Relaxed structures: LaTaO4

A uniaxial stress strained LaTaO4 along [100]. Positive strain is tensile. The atoms and the rest of the lattice relaxed, so that the only stress is the imposed one.

LaTaO4 (P21/c), -1.5% uniaxial strain along [100], relaxed in PBEsol (VASP):
{"group": "P2_1/c", "cell": {"a": 7.513, "b": 5.55, "c": 7.8, "beta": 100.78}, "sites": [["La", "4e", 0.3443, 0.2291, 0.0968], ["O", "4e", 0.0557, 0.0855, 0.7048], ["O", "4e", 0.1671, 0.6626, 0.5533], ["O", "4e", 0.3398, 0.5106, 0.8634], ["O", "4e", 0.3842, 0.5126, 0.3338], ["Ta", "4e", 0.1685, 0.7331, 0.3011]]}

LaTaO4 (P21/c), -0.75% uniaxial strain along [100], relaxed in PBEsol (VASP):
{"group": "P2_1/c", "cell": {"a": 7.57, "b": 5.54, "c": 7.793, "beta": 100.89}, "sites": [["La", "4e", 0.3454, 0.2282, 0.0975], ["O", "4e", 0.0552, 0.0855, 0.7055], ["O", "4e", 0.1674, 0.6621, 0.5533], ["O", "4e", 0.3387, 0.5102, 0.8638], ["O", "4e", 0.3833, 0.5132, 0.3333], ["Ta", "4e", 0.1678, 0.7332, 0.3013]]}

LaTaO4 (P21/c), +0.75% uniaxial strain along [100], relaxed in PBEsol (VASP):
{"group": "P2_1/c", "cell": {"a": 7.685, "b": 5.521, "c": 7.78, "beta": 101.15}, "sites": [["La", "4e", 0.3476, 0.2261, 0.0985], ["O", "4e", 0.0539, 0.0851, 0.7069], ["O", "4e", 0.168, 0.6613, 0.5531], ["O", "4e", 0.3366, 0.5092, 0.8645], ["O", "4e", 0.3817, 0.5144, 0.3322], ["Ta", "4e", 0.1666, 0.7338, 0.3011]]}

LaTaO4 (P21/c), +1.5% uniaxial strain along [100], relaxed in PBEsol (VASP):
{"group": "P2_1/c", "cell": {"a": 7.742, "b": 5.513, "c": 7.774, "beta": 101.3}, "sites": [["La", "4e", 0.3488, 0.2249, 0.0989], ["O", "4e", 0.053, 0.0846, 0.7076], ["O", "4e", 0.1684, 0.6609, 0.5529], ["O", "4e", 0.3356, 0.5086, 0.8648], ["O", "4e", 0.3808, 0.5151, 0.3317], ["Ta", "4e", 0.1661, 0.7342, 0.3008]]}

LaTaO4 (P21/c), +1.5% uniaxial strain along [100], other dimensions held, relaxed in PBEsol (VASP):
{"group": "P2_1/c", "cell": {"a": 7.742, "b": 5.531, "c": 7.791, "beta": 101.18}, "sites": [["La", "4e", 0.3488, 0.2248, 0.0991], ["O", "4e", 0.0525, 0.0835, 0.7082], ["O", "4e", 0.169, 0.6617, 0.5531], ["O", "4e", 0.3351, 0.5083, 0.8646], ["O", "4e", 0.3808, 0.5153, 0.3315], ["Ta", "4e", 0.1662, 0.7344, 0.3014]]}
